Relaxed structures: MnZnTi2O6

In MnZnTi2O6, every Ti atom was replaced by Sn or Hf. Each began in the structure of MnZnTi2O6, and the atoms and the lattice relaxed within its symmetry.

MnZnHf2O6 (R3), held on the lattice of MnZnTi2O6, spin-polarized, relaxed in PBE (VASP):
{"group": "R3", "cell": {"a": 5.141, "c": 14.184}, "sites": [["Hf", "3a", 0, 0, 0.1454], ["Hf", "3a", 0, 0, 0.8553], ["Mn", "3a", 0, 0, 0.3582], ["O", "9b", 0.0001, 0.303, 0.248], ["O", "9b", 0.0082, 0.7056, 0.7515], ["Zn", "3a", 0, 0, 0.6425]]}
